Orthorhombic Zr3VCN3 from first principles

Zr3VCN3 was modelled from Ti3VCN3 (Amm2; itself made from TiN by substitution) by replacing Ti by Zr.

Structure relaxed by PBE in the program VASP. Relaxed separately: the machine-learned potential MACE-MPA-0 and SCAN (VASP).

Computing times, on virtual CPUs of a shared server
Method | k-points | One run
PBE (VASP) | 11×7×7 | 4 min on 2 CPUs
SCAN (VASP) | 11×7×7 | 4.5 min on 8 CPUs
MACE-MPA-0 | n/a | under 1 s on 1 CPU
One run is the wall time to compute the 8-atom cell from scratch, at fixed geometry with those k-points, plus any analysis of its bands, orbitals and charges, which differs between methods.

The density of states is a broadened average over interpolated bands, and can be 20% or more from the value at the Fermi level itself. The formation energy's elemental references include diamond-cubic C. Bulk Zr3VCN3 was computed with parallel spins. At its relaxed geometry under PBE, one antiparallel start ends within 15 meV per magnetic atom, so the true order is left open.

Property | PBE | MACE-MPA-0 | SCAN
Formation energy (eV/atom) | −1.354 | −1.336 | n/a
Spin moment per atom (μB) | 0.10 | n/a | 0.20
Volume per atom (Å³) | 11.58 | 11.55 | n/a
Bulk modulus (GPa) | n/a | 227 | n/a
Density of states at E_F (states/eV per atom) | 0.39 | n/a | 0.27

It has no band gap in PBE, and the states at the Fermi level are mainly V d and Zr d.

At 0 K, MACE-MPA-0 finds no imaginary vibration in a supercell of 16 atoms.

The crystal is orthorhombic (Amm2). Its primitive cell in fractional coordinates:
a, b, c = 3.201, 5.545, 5.545 Å; α, β, γ = 109.71°, 90°, 90°
C 0.5 0.764 0.764
N 0 0.2468 0.7544
N 0.5 0.2427 0.2427
N 0 0.7544 0.2468
Zr 0.5 0.0026 0.4998
Zr 0.5 0.4998 0.0026
Zr 0 0.5076 0.5076
V 0 0.982 0.982